CsZnInBr4Cl2 (C2)

CsZnInBr4Cl2 was built from CsZnInCl6 (P312) by replacing 66.7% of the Cl by Br in an ordered pattern.

Method
Our DFT code relaxed the cell in HSE06, with our DFT code's soft PAW datasets, plane waves to 420 eV, Gaussian smearing of 0.02 eV, and energies, forces and stresses corrected to twice the k-points along each axis by r2SCAN's change. A copy was also relaxed with r2SCAN (our DFT code) and the machine-learned potential PET-OMAD-S.

Computing times, on virtual CPUs of a shared AMD EPYC server
Method | k-points | One run
HSE06 (our DFT code) | 4×4×3 | 92 s on 2 CPUs
r2SCAN (our DFT code) | 5×5×4 | 1.7 min on 1 CPU
revTPSS (VASP) | 5×5×4 | not given
mTASK (VASP) | 5×5×4 | not given
B1WC (VASP) | 3×3×2 | not given
PET-OMAD-S | n/a | under 1 s on 1 CPU
One run is the wall time to compute the 9-atom cell from scratch, at fixed geometry with those k-points, plus any analysis of its bands, orbitals and charges, which differs between methods. Semilocal runs correct the energies, forces and stresses of HSE06 (our DFT code) for a coarse k-mesh, and a single run's time leaves them out.

The formation energy's elemental references include the Br2 molecule.

Structure
The crystal is monoclinic (C2). Its primitive cell in POSCAR format:
CsZnInBr4Cl2
1.0
6.8338 -0.0999 -0.1123
-3.5034 5.8683 -0.1123
-0.1339 -0.2319 8.1234
Cl Br Zn In Cs
2 4 1 1 1
Direct
0.9966 0.3634 0.3331
0.6366 0.0034 0.6669
0.6212 0.6191 0.311
0.3564 0.9747 0.3035
0.3809 0.3788 0.689
0.0253 0.6436 0.6965
0.3379 0.6621 0.5
0.6699 0.3301 0.5
0.9752 0.0248 0

Properties
Property | HSE06 | r2SCAN | PET-OMAD-S
Band gap (eV) | 4.23 | 3.56 | n/a
Formation energy (eV/atom) | −1.330 | −1.448 | −1.247
Volume per atom (Å³) | 35.84 | 35.32 | 34.13
Bulk modulus (GPa) | n/a | n/a | 16

In HSE06 the gap is direct.

Stability
At 0 K, HSE06 finds no imaginary vibration at the zone centre.